Relaxed structures: K3NbSe2Te2

One point defect at a time was put into K3NbSe2Te2: K vacancy (next to 4 Se and 2 Te); Te-on-Se antisite; Nb vacancy. The perfect cell has 32 atoms. Its lattice was held, and the atoms relaxed.

K3NbSe2Te2 (Fmm2), relaxed in r2SCAN:
{"group": "Fmm2", "cell": {"a": 10.856, "b": 12.545, "c": 8.581}, "sites": [["K", "4a", 0, 0, 0.0033], ["K", "8b", 0.25, 0.25, 0.4087], ["Nb", "4a", 0, 0, 0.4881], ["Se", "8d", 0.1779, 0, 0.3256], ["Te", "8c", 0, 0.1771, 0.6589]]}

A neutral K vacancy (next to 4 Se and 2 Te) in K3NbSe2Te2 (Fmm2), 32-atom cell, relaxed in r2SCAN:
{"group": "Imm2", "cell": {"a": 10.856, "b": 12.545, "c": 17.162}, "sites": [["K", "2a", 0, 0, 0.9996], ["K", "2b", 0, 0.5, 0.2494], ["K", "2b", 0, 0.5, 0.7463], ["K", "8e", 0.2357, 0.2391, 0.5429], ["K", "8e", 0.2481, 0.2496, 0.2959], ["Nb", "2a", 0, 0, 0.2509], ["Nb", "2a", 0, 0, 0.7605], ["Nb", "2b", 0, 0.5, 0.0107], ["Nb", "2b", 0, 0.5, 0.5036], ["Se", "4c", 0.1753, 0.5, 0.0928], ["Se", "4c", 0.1778, 0, 0.3312], ["Se", "4c", 0.1783, 0, 0.8412], ["Se", "4c", 0.1785, 0.5, 0.5843], ["Te", "4d", 0, 0.1793, 0.678], ["Te", "4d", 0, 0.1793, 0.1663], ["Te", "4d", 0, 0.3227, 0.9243], ["Te", "4d", 0, 0.3254, 0.4163]]}

A neutral K vacancy (next to 4 Se and 2 Te) in K3NbSe2Te2 (Fmm2), 32-atom cell, relaxed in PBEsol:
{"group": "Imm2", "cell": {"a": 10.695, "b": 12.39, "c": 16.846}, "sites": [["K", "2a", 0, 0, 0.0003], ["K", "2b", 0, 0.5, 0.2499], ["K", "2b", 0, 0.5, 0.7479], ["K", "8e", 0.2363, 0.2392, 0.5414], ["K", "8e", 0.2483, 0.2495, 0.2941], ["Nb", "2a", 0, 0, 0.2517], ["Nb", "2a", 0, 0, 0.7608], ["Nb", "2b", 0, 0.5, 0.0107], ["Nb", "2b", 0, 0.5, 0.5043], ["Se", "4c", 0.1775, 0.5, 0.0943], ["Se", "4c", 0.1791, 0, 0.3341], ["Se", "4c", 0.1807, 0, 0.8427], ["Se", "4c", 0.1807, 0.5, 0.5864], ["Te", "4d", 0, 0.1797, 0.6766], ["Te", "4d", 0, 0.1802, 0.1658], ["Te", "4d", 0, 0.3217, 0.9232], ["Te", "4d", 0, 0.3248, 0.4155]]}

A neutral K vacancy (next to 4 Se and 2 Te) in K3NbSe2Te2 (Fmm2), 32-atom cell, relaxed in r2SCAN+D3(BJ):
{"group": "Imm2", "cell": {"a": 10.765, "b": 12.346, "c": 16.896}, "sites": [["K", "2a", 0, 0, 0.0004], ["K", "2b", 0, 0.5, 0.2501], ["K", "2b", 0, 0.5, 0.7481], ["K", "8e", 0.2372, 0.2396, 0.5409], ["K", "8e", 0.2489, 0.2493, 0.2938], ["Nb", "2a", 0, 0, 0.2546], ["Nb", "2a", 0, 0, 0.7592], ["Nb", "2b", 0, 0.5, 0.0104], ["Nb", "2b", 0, 0.5, 0.5045], ["Se", "4c", 0.1765, 0.5, 0.0939], ["Se", "4c", 0.1786, 0, 0.3367], ["Se", "4c", 0.1795, 0, 0.8413], ["Se", "4c", 0.1802, 0.5, 0.5863], ["Te", "4d", 0, 0.1808, 0.1674], ["Te", "4d", 0, 0.1812, 0.675], ["Te", "4d", 0, 0.3199, 0.9231], ["Te", "4d", 0, 0.3232, 0.4158]]}

A neutral Te-on-Se antisite in K3NbSe2Te2 (Fmm2), 32-atom cell, relaxed in r2SCAN:
32
Lattice="10.8556 0 0 5.4278 6.2723 -8.581 5.4278 6.2723 8.581" pbc="T T T"
K 16.267 6.272 -8.555
Se 7.371 6.272 -5.795
Se 14.373 6.272 -5.791
Nb 5.448 6.272 -4.393
K 10.864 6.272 -4.274
Te 10.836 2.221 -2.915
Te 5.446 4.052 -2.926
Te 16.302 8.492 -2.926
Te 10.836 10.323 -2.915
Se 8.988 6.272 -1.527
Se 12.836 6.272 -1.52
K 2.71 3.101 -0.799
K 13.566 9.443 -0.799
K 8.121 3.183 -0.727
K 8.121 9.361 -0.727
Nb 10.902 6.272 -0.118
K 16.022 6.272 -0.041
Te 10.89 4.049 1.348
Te 10.89 8.496 1.348
Te 5.411 2.219 1.377
Te 16.267 10.326 1.377
Te 7.423 6.272 2.612
Se 14.262 6.272 2.862
K 2.717 3.117 3.518
K 8.154 3.061 3.547
K 13.572 9.427 3.518
K 19.01 9.483 3.547
Nb 16.214 6.272 4.215
K 10.922 6.272 4.328
Se 8.954 6.272 7.062
Se 12.821 6.272 7.133
Nb 10.863 6.272 8.49

A neutral Te-on-Se antisite in K3NbSe2Te2 (Fmm2), 32-atom cell, relaxed in PBEsol:
32
Lattice="10.6949 0 0 5.3475 6.1951 -8.4232 5.3475 6.1951 8.4232" pbc="T T T"
K 16.041 6.195 -8.413
Se 7.293 6.195 -5.718
Se 14.144 6.195 -5.721
Nb 5.371 6.195 -4.323
K 10.684 6.195 -4.205
Te 10.678 2.205 -2.851
Te 5.366 3.991 -2.859
Te 16.061 8.4 -2.859
Te 10.678 10.185 -2.851
Se 8.814 6.195 -1.515
Se 12.654 6.195 -1.526
K 2.67 3.068 -0.755
K 13.364 9.322 -0.755
K 8.003 3.137 -0.689
K 8.003 9.253 -0.689
Nb 10.731 6.195 -0.119
K 15.807 6.195 -0.057
Te 10.722 3.989 1.345
Te 10.722 8.401 1.345
Te 5.333 2.205 1.367
Te 16.028 10.186 1.367
Te 7.351 6.195 2.533
Se 14.041 6.195 2.767
K 8.03 3.021 3.511
K 2.676 3.084 3.479
K 13.371 9.306 3.479
K 18.725 9.369 3.511
Nb 15.984 6.195 4.122
K 10.753 6.195 4.239
Se 8.793 6.195 6.907
Se 12.649 6.195 6.968
Nb 10.7 6.195 8.327

A neutral Te-on-Se antisite in K3NbSe2Te2 (Fmm2), 32-atom cell, relaxed in r2SCAN+D3(BJ):
32
Lattice="10.7654 0 0 5.3827 6.1728 -8.448 5.3827 6.1728 8.448" pbc="T T T"
K 16.139 6.173 -8.443
Se 7.327 6.173 -5.739
Se 14.241 6.173 -5.734
Nb 5.405 6.173 -4.337
K 10.77 6.173 -4.229
Te 10.746 2.216 -2.857
Te 5.404 3.959 -2.868
Te 16.17 8.387 -2.868
Te 10.746 10.129 -2.857
Se 8.891 6.173 -1.531
Se 12.736 6.173 -1.531
K 2.688 3.055 -0.755
K 13.453 9.291 -0.755
K 8.054 3.13 -0.682
K 8.054 9.215 -0.682
Nb 10.807 6.173 -0.125
K 15.895 6.173 -0.058
Te 10.798 3.955 1.343
Te 10.798 8.39 1.343
Te 5.365 2.213 1.367
Te 16.131 10.133 1.367
Te 7.379 6.173 2.542
Se 14.133 6.173 2.783
K 8.081 3.011 3.532
K 2.696 3.068 3.496
K 13.461 9.278 3.496
K 18.846 9.335 3.532
Nb 16.081 6.173 4.139
K 10.834 6.173 4.24
Se 8.864 6.173 6.919
Se 12.729 6.173 6.992
Nb 10.771 6.173 8.346

A neutral Nb vacancy in K3NbSe2Te2 (Fmm2), 32-atom cell, spin-polarized, relaxed in r2SCAN (doubtful: the result may have an error that comes from the set-up or the analysis):
31
Lattice="10.8556 0 0 5.4278 6.2723 -8.581 5.4278 6.2723 8.581" pbc="T T T"
Se 7.217 5.992 -6.001
Se 14.22 6.148 -5.774
Nb 5.368 6.103 -4.49
K 11.005 6.161 -4.415
Te 5.402 3.911 -3.004
Te 16.301 8.343 -3.043
Te 10.648 3.137 -2.781
Se 9.007 6.312 -1.648
Se 12.901 6.353 -1.417
K 8.314 9.439 -1.118
K 2.742 2.984 -0.877
K 7.948 3.287 -0.752
K 13.494 9.555 -0.795
Nb 10.876 6.259 -0.162
Nb 16.529 12.391 -0.185
K 10.611 0.429 0.023
K 16.043 6.32 -0.023
Te 16.423 10.085 1.162
Te 5.406 2.044 1.317
Te 10.791 8.457 1.323
Te 10.726 4.098 1.393
Se 14.591 5.776 2.996
K 2.574 2.776 3.221
K 13.688 9.153 3.364
K 8.124 3.068 3.488
K 8.057 9.217 3.503
K 11.473 6.134 4.285
Te 5.123 4.596 4.784
Se 6.507 7.225 5.603
Se 9.367 6.064 6.798
Se 13.118 6.336 7.151

A neutral Nb vacancy in K3NbSe2Te2 (Fmm2), 32-atom cell, spin-polarized, relaxed in PBEsol (doubtful: the result may have an error that comes from the set-up or the analysis):
31
Lattice="10.6949 0 0 5.3475 6.1951 -8.4232 5.3475 6.1951 8.4232" pbc="T T T"
Se 7.143 5.774 -5.922
Se 14.002 5.991 -5.701
Nb 5.299 5.961 -4.418
K 10.823 5.979 -4.297
Te 16.071 8.222 -3.01
Te 5.331 3.806 -2.912
Te 10.689 3.052 -2.526
Se 8.822 6.298 -1.622
Se 12.705 6.38 -1.419
K 8.235 9.402 -1.099
K 7.864 3.294 -0.725
K 13.28 9.566 -0.651
K 2.821 3.215 -0.627
Nb 10.695 6.243 -0.147
K 15.971 6.373 -0.087
K 10.499 0.511 0.027
Te 16.222 9.98 1.145
Te 5.426 2.038 1.41
Te 10.526 4.087 1.388
Te 10.631 8.405 1.367
Se 14.152 5.59 2.527
K 2.451 2.613 3.117
K 13.638 8.885 3.445
K 8.031 2.964 3.492
K 7.935 8.994 3.532
K 11.219 6.04 4.202
Te 4.912 4.549 4.354
Se 6.137 6.794 5.28
Se 9.155 6.206 6.753
Se 12.94 6.323 6.953
Nb 10.965 6.107 8.266

A neutral Nb vacancy in K3NbSe2Te2 (Fmm2), 32-atom cell, spin-polarized, relaxed in r2SCAN+D3(BJ) (doubtful: the result may have an error that comes from the set-up or the analysis):
31
Lattice="10.7654 0 0 5.3827 6.1728 -8.448 5.3827 6.1728 8.448" pbc="T T T"
Se 7.178 5.88 -5.943
Se 14.091 6.053 -5.714
Nb 5.327 5.992 -4.432
K 10.91 6.09 -4.369
Te 5.357 3.797 -2.96
Te 16.164 8.216 -2.971
Te 10.558 3.098 -2.737
Se 8.911 6.213 -1.668
Se 12.814 6.258 -1.431
K 8.233 9.294 -1.08
K 2.707 2.937 -0.828
K 13.348 9.428 -0.772
K 7.889 3.246 -0.715
Nb 10.784 6.153 -0.187
Nb 16.392 12.207 -0.188
K 10.525 0.399 -0.002
K 15.947 6.191 0
Te 16.275 9.902 1.153
Te 5.36 2.064 1.303
Te 10.69 8.347 1.295
Te 10.64 4.013 1.388
Se 14.491 5.685 2.98
K 2.554 2.722 3.209
K 13.572 8.987 3.319
K 7.989 9.061 3.439
K 8.057 3.049 3.482
K 11.364 6.079 4.187
Te 5.078 4.481 4.778
Se 6.475 7.101 5.508
Se 9.284 5.971 6.659
Se 13.016 6.255 7.007
